Relaxed structures: Mg2Ge

In Mg2Ge, one Mg atom in 16 was replaced by P or Re. All runs used one cell of 24 atoms, in which the atoms and the lattice relaxed.

Mg2Ge (Fm-3m), relaxed in GAM (VASP):
{"group": "Fm-3m", "cell": {"a": 6.515}, "sites": [["Ge", "4a", 0, 0, 0], ["Mg", "8c", 0.25, 0.25, 0.25]]}

P substituting for Mg in Mg2Ge (Fm-3m), 1 in 16, spin-polarized, relaxed in r2SCAN (our DFT code):
{"group": "F-43m", "cell": {"a": 12.72}, "sites": [["Ge", "16e", 0.1237, 0.1237, 0.1237], ["Ge", "16e", 0.1248, 0.1248, 0.6248], ["Mg", "4b", 0, 0, 0.5], ["Mg", "4c", 0.25, 0.25, 0.25], ["Mg", "4d", 0.25, 0.25, 0.75], ["Mg", "24f", 0, 0, 0.2479], ["Mg", "24g", 0.0011, 0.25, 0.75], ["P", "4a", 0, 0, 0]]}

P substituting for Mg in Mg2Ge (Fm-3m), 1 in 16, spin-polarized, relaxed in PBEsol (our DFT code):
{"group": "F-43m", "cell": {"a": 12.698}, "sites": [["Ge", "16e", 0.1219, 0.1219, 0.1219], ["Ge", "16e", 0.1249, 0.1249, 0.6249], ["Mg", "4b", 0, 0, 0.5], ["Mg", "4c", 0.25, 0.25, 0.25], ["Mg", "4d", 0.25, 0.25, 0.75], ["Mg", "24f", 0, 0, 0.2493], ["Mg", "24g", 0.0009, 0.25, 0.75], ["P", "4a", 0, 0, 0]]}

P substituting for Mg in Mg2Ge (Fm-3m), 1 in 16, spin-polarized, relaxed in GAM (VASP):
{"group": "F-43m", "cell": {"a": 13.014}, "sites": [["Ge", "16e", 0.1082, 0.1082, 0.1082], ["Ge", "16e", 0.1292, 0.1292, 0.6292], ["Mg", "4b", 0, 0, 0.5], ["Mg", "4c", 0.25, 0.25, 0.25], ["Mg", "4d", 0.25, 0.25, 0.75], ["Mg", "24f", 0, 0, 0.2644], ["Mg", "24g", 0.0102, 0.25, 0.25], ["P", "4a", 0, 0, 0]]}

P substituting for Mg in Mg2Ge (Fm-3m), 1 in 16, spin-polarized, relaxed in LDA (VASP):
{"group": "F-43m", "cell": {"a": 12.584}, "sites": [["Ge", "16e", 0.1224, 0.1224, 0.1224], ["Ge", "16e", 0.1249, 0.1249, 0.6249], ["Mg", "4b", 0, 0, 0.5], ["Mg", "4c", 0.25, 0.25, 0.25], ["Mg", "4d", 0.25, 0.25, 0.75], ["Mg", "24f", 0, 0, 0.2494], ["Mg", "24g", 0.0012, 0.25, 0.75], ["P", "4a", 0, 0, 0]]}

P substituting for Mg in Mg2Ge (Fm-3m), 1 in 16, spin-polarized, relaxed in r2SCAN+rVV10 (our DFT code):
{"group": "F-43m", "cell": {"a": 12.691}, "sites": [["Ge", "16e", 0.1236, 0.1236, 0.1236], ["Ge", "16e", 0.1248, 0.1248, 0.6248], ["Mg", "4b", 0, 0, 0.5], ["Mg", "4c", 0.25, 0.25, 0.25], ["Mg", "4d", 0.25, 0.25, 0.75], ["Mg", "24f", 0, 0, 0.248], ["Mg", "24g", 0.0011, 0.25, 0.75], ["P", "4a", 0, 0, 0]]}

Re substituting for Mg in Mg2Ge (Fm-3m), 1 in 16, spin-polarized, relaxed in r2SCAN (our DFT code):
{"group": "F-43m", "cell": {"a": 12.64}, "sites": [["Ge", "16e", 0.1198, 0.1198, 0.1198], ["Ge", "16e", 0.1245, 0.1245, 0.6245], ["Mg", "4b", 0, 0, 0.5], ["Mg", "4c", 0.25, 0.25, 0.25], ["Mg", "4d", 0.25, 0.25, 0.75], ["Mg", "24f", 0, 0, 0.247], ["Mg", "24g", 0.0015, 0.25, 0.75], ["Re", "4a", 0, 0, 0]]}

Re substituting for Mg in Mg2Ge (Fm-3m), 1 in 16, spin-polarized, relaxed in PBEsol (our DFT code) (doubtful):
{"group": "F-43m", "cell": {"a": 12.626}, "sites": [["Ge", "16e", 0.1177, 0.1177, 0.1177], ["Ge", "16e", 0.1244, 0.1244, 0.6244], ["Mg", "4b", 0, 0, 0.5], ["Mg", "4c", 0.25, 0.25, 0.25], ["Mg", "4d", 0.25, 0.25, 0.75], ["Mg", "24f", 0, 0, 0.2478], ["Mg", "24g", 0.0006, 0.25, 0.75], ["Re", "4a", 0, 0, 0]]}

Re substituting for Mg in Mg2Ge (Fm-3m), 1 in 16, spin-polarized, relaxed in GAM (VASP):
{"group": "F-43m", "cell": {"a": 12.957}, "sites": [["Ge", "16e", 0.1117, 0.1117, 0.1117], ["Ge", "16e", 0.1255, 0.1255, 0.6255], ["Mg", "4b", 0, 0, 0.5], ["Mg", "4c", 0.25, 0.25, 0.25], ["Mg", "4d", 0.25, 0.25, 0.75], ["Mg", "24f", 0, 0, 0.2527], ["Mg", "24g", 0.0068, 0.25, 0.25], ["Re", "4a", 0, 0, 0]]}

Re substituting for Mg in Mg2Ge (Fm-3m), 1 in 16, spin-polarized, relaxed in LDA (VASP) (doubtful):
{"group": "F-43m", "cell": {"a": 12.509}, "sites": [["Ge", "16e", 0.1183, 0.1183, 0.1183], ["Ge", "16e", 0.1243, 0.1243, 0.6243], ["Mg", "4b", 0, 0, 0.5], ["Mg", "4c", 0.25, 0.25, 0.25], ["Mg", "4d", 0.25, 0.25, 0.75], ["Mg", "24f", 0, 0, 0.2474], ["Mg", "24g", 0.0008, 0.25, 0.75], ["Re", "4a", 0, 0, 0]]}

Re substituting for Mg in Mg2Ge (Fm-3m), 1 in 16, spin-polarized, relaxed in r2SCAN+rVV10 (our DFT code):
{"group": "F-43m", "cell": {"a": 12.61}, "sites": [["Ge", "16e", 0.1199, 0.1199, 0.1199], ["Ge", "16e", 0.1245, 0.1245, 0.6245], ["Mg", "4b", 0, 0, 0.5], ["Mg", "4c", 0.25, 0.25, 0.25], ["Mg", "4d", 0.25, 0.25, 0.75], ["Mg", "24f", 0, 0, 0.2471], ["Mg", "24g", 0.0015, 0.25, 0.75], ["Re", "4a", 0, 0, 0]]}
